Relaxed structures: Ag4GeSb3Te8

One point defect at a time was put into Ag4GeSb3Te8: Ag vacancy (site 1 of 2); Ag vacancy (site 2 of 2); Ge-on-Te antisite (next to 3 Ag and 3 Sb). The perfect cell has 32 atoms. Its lattice was held, and the atoms relaxed.

Ag4GeSb3Te8 (R-3m), relaxed in LDA (CP2K):
{"group": "R-3m", "cell": {"a": 8.433, "c": 20.365}, "sites": [["Ag", "3a", 0, 0, 0], ["Ag", "9e", 0, 0.5, 0], ["Ge", "3b", 0, 0, 0.5], ["Sb", "9d", 0, 0.5, 0.5], ["Te", "6c", 0, 0, 0.2562], ["Te", "18h", 0.0067, 0.5034, 0.2545]]}

A neutral Ag vacancy (site 1 of 2) in Ag4GeSb3Te8 (R-3m), 32-atom cell, relaxed in r2SCAN (our DFT code):
{"group": "R-3m", "cell": {"a": 8.562, "c": 41.7}, "sites": [["Ag", "3b", 0, 0, 0.5], ["Ag", "9d", 0, 0.5, 0.5], ["Ag", "9e", 0, 0.5, 0], ["Ge", "6c", 0, 0, 0.2518], ["Sb", "18h", 0.0002, 0.5001, 0.7501], ["Te", "6c", 0, 0, 0.1269], ["Te", "6c", 0, 0, 0.3734], ["Te", "18h", 0.0024, 0.5012, 0.8732], ["Te", "18h", 0.0151, 0.5076, 0.3749]]}

A neutral Ag vacancy (site 1 of 2) in Ag4GeSb3Te8 (R-3m), 32-atom cell, relaxed in PBEsol (our DFT code):
{"group": "R-3m", "cell": {"a": 8.456, "c": 40.81}, "sites": [["Ag", "3b", 0, 0, 0.5], ["Ag", "9d", 0, 0.5, 0.5], ["Ag", "9e", 0, 0.5, 0], ["Ge", "6c", 0, 0, 0.2509], ["Sb", "18h", 0.0011, 0.5005, 0.7499], ["Te", "6c", 0, 0, 0.1279], ["Te", "6c", 0, 0, 0.3722], ["Te", "18h", 0.0031, 0.5015, 0.8724], ["Te", "18h", 0.0161, 0.5081, 0.3741]]}

A neutral Ag vacancy (site 1 of 2) in Ag4GeSb3Te8 (R-3m), 32-atom cell, relaxed in LDA (CP2K):
{"group": "R-3m", "cell": {"a": 8.433, "c": 40.729}, "sites": [["Ag", "3b", 0, 0, 0.5], ["Ag", "9d", 0, 0.5, 0.5], ["Ag", "9e", 0, 0.5, 0], ["Ge", "6c", 0, 0, 0.2513], ["Sb", "18h", 0.001, 0.5005, 0.7499], ["Te", "6c", 0, 0, 0.128], ["Te", "6c", 0, 0, 0.372], ["Te", "18h", 0.0034, 0.5017, 0.8722], ["Te", "18h", 0.016, 0.508, 0.3739]]}

A neutral Ag vacancy (site 2 of 2) in Ag4GeSb3Te8 (R-3m), 32-atom cell, relaxed in r2SCAN (our DFT code):
{"group": "C2/m", "cell": {"a": 14.83, "b": 8.562, "c": 14.753, "beta": 109.58}, "sites": [["Ag", "2a", 0, 0, 0], ["Ag", "2b", 0, 0.5, 0], ["Ag", "2d", 0, 0.5, 0.5], ["Ag", "4e", 0.25, 0.25, 0], ["Ag", "4f", 0.25, 0.25, 0.5], ["Ge", "4i", 0.2489, 0, 0.749], ["Sb", "4i", 0.2477, 0, 0.256], ["Sb", "8j", 0.0013, 0.2498, 0.7511], ["Te", "4i", 0.1163, 0.5, 0.38], ["Te", "4i", 0.1168, 0, 0.3785], ["Te", "4i", 0.1369, 0.5, 0.882], ["Te", "4i", 0.1411, 0, 0.8768], ["Te", "8j", 0.114, 0.253, 0.1208], ["Te", "8j", 0.1378, 0.2439, 0.6228]]}

A neutral Ag vacancy (site 2 of 2) in Ag4GeSb3Te8 (R-3m), 32-atom cell, relaxed in PBEsol (our DFT code):
{"group": "C2/m", "cell": {"a": 14.647, "b": 8.456, "c": 14.453, "beta": 109.74}, "sites": [["Ag", "2a", 0, 0, 0], ["Ag", "2b", 0, 0.5, 0], ["Ag", "2d", 0, 0.5, 0.5], ["Ag", "4e", 0.25, 0.25, 0], ["Ag", "4f", 0.25, 0.25, 0.5], ["Ge", "4i", 0.2494, 0, 0.7495], ["Sb", "4i", 0.25, 0.5, 0.7443], ["Sb", "8j", 0.0005, 0.2492, 0.7502], ["Te", "4i", 0.1229, 0, 0.3832], ["Te", "4i", 0.1244, 0.5, 0.3825], ["Te", "4i", 0.1325, 0.5, 0.8839], ["Te", "4i", 0.1362, 0, 0.8798], ["Te", "8j", 0.1191, 0.254, 0.1182], ["Te", "8j", 0.1304, 0.2444, 0.6199]]}

A neutral Ag vacancy (site 2 of 2) in Ag4GeSb3Te8 (R-3m), 32-atom cell, relaxed in LDA (CP2K):
{"group": "C2/m", "cell": {"a": 14.606, "b": 8.433, "c": 14.423, "beta": 109.73}, "sites": [["Ag", "2a", 0, 0, 0], ["Ag", "2b", 0, 0.5, 0], ["Ag", "2d", 0, 0.5, 0.5], ["Ag", "4e", 0.25, 0.25, 0], ["Ag", "4f", 0.25, 0.25, 0.5], ["Ge", "4i", 0.2496, 0, 0.75], ["Sb", "4i", 0.2487, 0.5, 0.7444], ["Sb", "8j", 0.0002, 0.2491, 0.7499], ["Te", "4i", 0.1262, 0, 0.3841], ["Te", "4i", 0.1284, 0.5, 0.3822], ["Te", "4i", 0.1298, 0.5, 0.884], ["Te", "4i", 0.1327, 0, 0.8811], ["Te", "8j", 0.1219, 0.255, 0.1178], ["Te", "8j", 0.1273, 0.2457, 0.6193]]}

A neutral Ge-on-Te antisite (next to 3 Ag and 3 Sb) in Ag4GeSb3Te8 (R-3m), 32-atom cell, relaxed in r2SCAN (our DFT code):
{"group": "R3m", "cell": {"a": 8.562, "c": 41.7}, "sites": [["Ag", "3a", 0, 0, 0.0002], ["Ag", "3a", 0, 0, 0.4995], ["Ag", "9b", 0.0066, 0.5033, 0.0014], ["Ag", "9b", 0.1767, 0.3534, 0.8304], ["Ge", "3a", 0, 0, 0.1245], ["Ge", "3a", 0, 0, 0.2491], ["Ge", "3a", 0, 0, 0.7505], ["Sb", "9b", 0.0216, 0.5108, 0.7526], ["Sb", "9b", 0.1679, 0.3358, 0.5832], ["Te", "3a", 0, 0, 0.372], ["Te", "3a", 0, 0, 0.6288], ["Te", "3a", 0, 0, 0.8734], ["Te", "9b", 0.0038, 0.5019, 0.3746], ["Te", "9b", 0.0087, 0.5043, 0.8731], ["Te", "9b", 0.1686, 0.3373, 0.959], ["Te", "9b", 0.1703, 0.3405, 0.4597]]}

A neutral Ge-on-Te antisite (next to 3 Ag and 3 Sb) in Ag4GeSb3Te8 (R-3m), 32-atom cell, relaxed in PBEsol (our DFT code):
{"group": "R3m", "cell": {"a": 8.456, "c": 40.81}, "sites": [["Ag", "3a", 0, 0, 0.0001], ["Ag", "3a", 0, 0, 0.5008], ["Ag", "9b", 0.0132, 0.5066, 0.5025], ["Ag", "9b", 0.1703, 0.3406, 0.3319], ["Ge", "3a", 0, 0, 0.2502], ["Ge", "3a", 0, 0, 0.7507], ["Ge", "3a", 0, 0, 0.8725], ["Sb", "9b", 0.001, 0.5005, 0.7503], ["Sb", "9b", 0.1782, 0.3564, 0.5806], ["Te", "3a", 0, 0, 0.1282], ["Te", "3a", 0, 0, 0.3705], ["Te", "3a", 0, 0, 0.6271], ["Te", "9b", 0.0059, 0.503, 0.3733], ["Te", "9b", 0.0073, 0.5037, 0.8732], ["Te", "9b", 0.169, 0.338, 0.9601], ["Te", "9b", 0.171, 0.342, 0.4613]]}

A neutral Ge-on-Te antisite (next to 3 Ag and 3 Sb) in Ag4GeSb3Te8 (R-3m), 32-atom cell, relaxed in LDA (CP2K):
{"group": "R3m", "cell": {"a": 8.433, "c": 40.729}, "sites": [["Ag", "3a", 0, 0, 0.5005], ["Ag", "3a", 0, 0, 0], ["Ag", "9b", 0.0145, 0.5072, 0.5026], ["Ag", "9b", 0.1698, 0.3395, 0.3321], ["Ge", "3a", 0, 0, 0.25], ["Ge", "3a", 0, 0, 0.7506], ["Ge", "3a", 0, 0, 0.8728], ["Sb", "9b", 0.0018, 0.5009, 0.7503], ["Sb", "9b", 0.1781, 0.3562, 0.5806], ["Te", "3a", 0, 0, 0.1285], ["Te", "3a", 0, 0, 0.3704], ["Te", "3a", 0, 0, 0.6276], ["Te", "9b", 0.0055, 0.5028, 0.3732], ["Te", "9b", 0.0071, 0.5036, 0.8729], ["Te", "9b", 0.1691, 0.3382, 0.9602], ["Te", "9b", 0.1712, 0.3425, 0.4614]]}
